Relaxed structures: Hf10In3Sb3

One point defect at a time was put into Hf10In3Sb3: O interstitial; C interstitial. The perfect cell has 32 atoms. Its lattice was held, and the atoms relaxed.

Hf10In3Sb3 (P-62m), relaxed in r2SCAN:
{"group": "P-62m", "cell": {"a": 8.398, "c": 5.698}, "sites": [["Hf", "3f", 0, 0.247, 0], ["Hf", "3g", 0, 0.7588, 0.5], ["Hf", "4h", "1/3", "2/3", 0.2489], ["In", "3f", 0, 0.6087, 0], ["Sb", "3g", 0, 0.3946, 0.5]]}

Hf10In3Sb3 (P-62m), relaxed in PBEsol:
{"group": "P-62m", "cell": {"a": 8.335, "c": 5.649}, "sites": [["Hf", "3f", 0, 0.7539, 0], ["Hf", "3g", 0, 0.2404, 0.5], ["Hf", "4h", "1/3", "2/3", 0.2488], ["In", "3f", 0, 0.3921, 0], ["Sb", "3g", 0, 0.6049, 0.5]]}

Hf10In3Sb3 (P-62m), relaxed in r2SCAN+rVV10:
{"group": "P-62m", "cell": {"a": 8.368, "c": 5.674}, "sites": [["Hf", "3f", 0, 0.2463, 0], ["Hf", "3g", 0, 0.759, 0.5], ["Hf", "4h", "1/3", "2/3", 0.2489], ["In", "3f", 0, 0.6082, 0], ["Sb", "3g", 0, 0.3948, 0.5]]}

A neutral O interstitial in Hf10In3Sb3 (P-62m), 32-atom cell, relaxed in r2SCAN:
{"group": "P31m", "cell": {"a": 8.398, "c": 11.395}, "sites": [["Hf", "2b", "1/3", "2/3", 0.1238], ["Hf", "2b", "1/3", "2/3", 0.3758], ["Hf", "2b", "1/3", "2/3", 0.6255], ["Hf", "2b", "1/3", "2/3", 0.8757], ["Hf", "3c", 0, 0.2375, 0.4977], ["Hf", "3c", 0, 0.2467, 0.0027], ["Hf", "3c", 0, 0.7585, 0.7485], ["Hf", "3c", 0, 0.7664, 0.2528], ["In", "3c", 0, 0.6037, 0.5009], ["In", "3c", 0, 0.6096, 0.0003], ["O", "1a", 0, 0, 0.3723], ["Sb", "3c", 0, 0.3937, 0.75], ["Sb", "3c", 0, 0.3992, 0.2485]]}

A neutral O interstitial in Hf10In3Sb3 (P-62m), 32-atom cell, relaxed in PBEsol:
{"group": "P31m", "cell": {"a": 8.335, "c": 11.298}, "sites": [["Hf", "2b", "1/3", "2/3", 0.1239], ["Hf", "2b", "1/3", "2/3", 0.3758], ["Hf", "2b", "1/3", "2/3", 0.6253], ["Hf", "2b", "1/3", "2/3", 0.8757], ["Hf", "3c", 0, 0.2358, 0.4975], ["Hf", "3c", 0, 0.2461, 0.0018], ["Hf", "3c", 0, 0.7589, 0.7493], ["Hf", "3c", 0, 0.7673, 0.2528], ["In", "3c", 0, 0.6029, 0.501], ["In", "3c", 0, 0.609, 0.0005], ["O", "1a", 0, 0, 0.3738], ["Sb", "3c", 0, 0.394, 0.7496], ["Sb", "3c", 0, 0.3998, 0.2486]]}

A neutral O interstitial in Hf10In3Sb3 (P-62m), 32-atom cell, relaxed in r2SCAN+rVV10:
{"group": "P31m", "cell": {"a": 8.368, "c": 11.348}, "sites": [["Hf", "2b", "1/3", "2/3", 0.1239], ["Hf", "2b", "1/3", "2/3", 0.3757], ["Hf", "2b", "1/3", "2/3", 0.6255], ["Hf", "2b", "1/3", "2/3", 0.8757], ["Hf", "3c", 0, 0.2373, 0.4978], ["Hf", "3c", 0, 0.246, 0.0026], ["Hf", "3c", 0, 0.7588, 0.7486], ["Hf", "3c", 0, 0.7662, 0.2527], ["In", "3c", 0, 0.6035, 0.5009], ["In", "3c", 0, 0.6091, 0.0003], ["O", "1a", 0, 0, 0.3726], ["Sb", "3c", 0, 0.394, 0.7499], ["Sb", "3c", 0, 0.3993, 0.2486]]}

A neutral C interstitial in Hf10In3Sb3 (P-62m), 32-atom cell, relaxed in r2SCAN:
{"group": "P31m", "cell": {"a": 8.398, "c": 11.395}, "sites": [["C", "1a", 0, 0, 0.3757], ["Hf", "2b", "1/3", "2/3", 0.1227], ["Hf", "2b", "1/3", "2/3", 0.3752], ["Hf", "2b", "1/3", "2/3", 0.6257], ["Hf", "2b", "1/3", "2/3", 0.8757], ["Hf", "3c", 0, 0.2317, 0.495], ["Hf", "3c", 0, 0.2467, 0.001], ["Hf", "3c", 0, 0.7596, 0.7504], ["Hf", "3c", 0, 0.7724, 0.2558], ["In", "3c", 0, 0.6014, 0.5009], ["In", "3c", 0, 0.6097, 0.0008], ["Sb", "3c", 0, 0.3933, 0.7493], ["Sb", "3c", 0, 0.4013, 0.2483]]}

A neutral C interstitial in Hf10In3Sb3 (P-62m), 32-atom cell, relaxed in PBEsol:
{"group": "P31m", "cell": {"a": 8.335, "c": 11.298}, "sites": [["C", "1a", 0, 0, 0.3757], ["Hf", "2b", "1/3", "2/3", 0.1228], ["Hf", "2b", "1/3", "2/3", 0.3752], ["Hf", "2b", "1/3", "2/3", 0.6256], ["Hf", "2b", "1/3", "2/3", 0.8756], ["Hf", "3c", 0, 0.2312, 0.4951], ["Hf", "3c", 0, 0.2458, 0.0004], ["Hf", "3c", 0, 0.7598, 0.751], ["Hf", "3c", 0, 0.7722, 0.2554], ["In", "3c", 0, 0.6011, 0.5009], ["In", "3c", 0, 0.6089, 0.001], ["Sb", "3c", 0, 0.3936, 0.749], ["Sb", "3c", 0, 0.4013, 0.2486]]}

A neutral C interstitial in Hf10In3Sb3 (P-62m), 32-atom cell, relaxed in r2SCAN+rVV10:
{"group": "P31m", "cell": {"a": 8.368, "c": 11.348}, "sites": [["C", "1a", 0, 0, 0.3757], ["Hf", "2b", "1/3", "2/3", 0.1227], ["Hf", "2b", "1/3", "2/3", 0.3752], ["Hf", "2b", "1/3", "2/3", 0.6257], ["Hf", "2b", "1/3", "2/3", 0.8756], ["Hf", "3c", 0, 0.232, 0.4954], ["Hf", "3c", 0, 0.246, 0.0009], ["Hf", "3c", 0, 0.7598, 0.7504], ["Hf", "3c", 0, 0.7718, 0.2554], ["In", "3c", 0, 0.6014, 0.5009], ["In", "3c", 0, 0.6092, 0.0008], ["Sb", "3c", 0, 0.3936, 0.7492], ["Sb", "3c", 0, 0.4013, 0.2485]]}
